Monoclinic MnGeS4 from first principles

The starting structure is a calculated one from the Alexandria database (agm005813358).

How was it computed?
The geometry is from r2SCAN+rVV10 (our DFT code, 500 eV cutoff) under symmetry constraints. Single-point runs followed with PBEsol+SOC (VASP). Values from rVV10 (our DFT code) follow a separate relaxation.

Computing times, on virtual CPUs of a shared AMD EPYC server
Method | k-points | One run
r2SCAN+rVV10 (our DFT code) | 11×7×11 | 89 s on 2 CPUs
rVV10 (our DFT code) | 11×7×11 | 2.1 min on 1 CPU
PBEsol+SOC (VASP) | 11×7×11 | not given
MS0 (VASP) | 11×7×11 | not given
r2SCAN (our DFT code) | 11×7×11 | 80 s on 2 CPUs
HSE06 (our DFT code) | 10×7×10 | 58 s on 12 CPUs
PBEsol+DMFT (w2dynamics) | 10×6×10 | not given
One run is the wall time to compute the 6-atom cell from scratch, at fixed geometry with those k-points, plus any analysis of its bands, orbitals and charges, which differs between methods. DMFT's k-points and times are for primitive cells, which can have fewer atoms, and one run covers its bands and all the iterations of its loop.

r2SCAN+rVV10 tends to overstate a metal's moments. The formation energy's elemental references include antiferromagnetic fcc Mn and the S8 molecule. Bulk MnGeS4 was computed with parallel spins. At its relaxed geometry under rVV10, the lower of two antiparallel starts ends within 15 meV per magnetic atom, so the true order is left open.

What does the calculation predict?
Property | Method and value
Formation energy (eV/atom) | r2SCAN+rVV10 gives −0.627, rVV10 gives −0.508
Spin moment per atom (μB) | r2SCAN+rVV10 gives 0.49, rVV10 gives 0.46, PBEsol+SOC gives 0.48
Volume per atom (Å³) | r2SCAN+rVV10 gives 18.96, rVV10 gives 19.02
Bulk modulus (GPa) | r2SCAN+rVV10 gives 41, rVV10 gives 45

It has no band gap in r2SCAN+rVV10, and the states at the Fermi level are mainly S p. Dynamical mean-field theory (PBEsol+DMFT in w2dynamics; U = 6.8 eV and J = 0.76 eV on Mn d; a static U of 3 eV on S p) describes the paramagnet at 600 K. Such results depend on U and J, and a gap is typically 0.6 eV off. The paramagnet is an insulator, whose states are 4% Mn d just below the gap and 48% just above. It has a gap of about 0.5 eV and unscreened d moments of up to 3.2 μB.

What is known of its stability?
At 0 K, rVV10 finds no imaginary vibration at the zone centre.

Where are the atoms?
The crystal is monoclinic (C2/m). Its primitive cell in fractional coordinates:
a, b, c = 3.384, 5.906, 6.607 Å; α, β, γ = 116.02°, 104.84°, 90°
S 0.118 0.4427 0.236
S 0.882 0.5573 0.764
S 0.3841 0.0473 0.7681
S 0.6159 0.9527 0.2319
Mn 0 0 0
Ge 0.5 0.5 0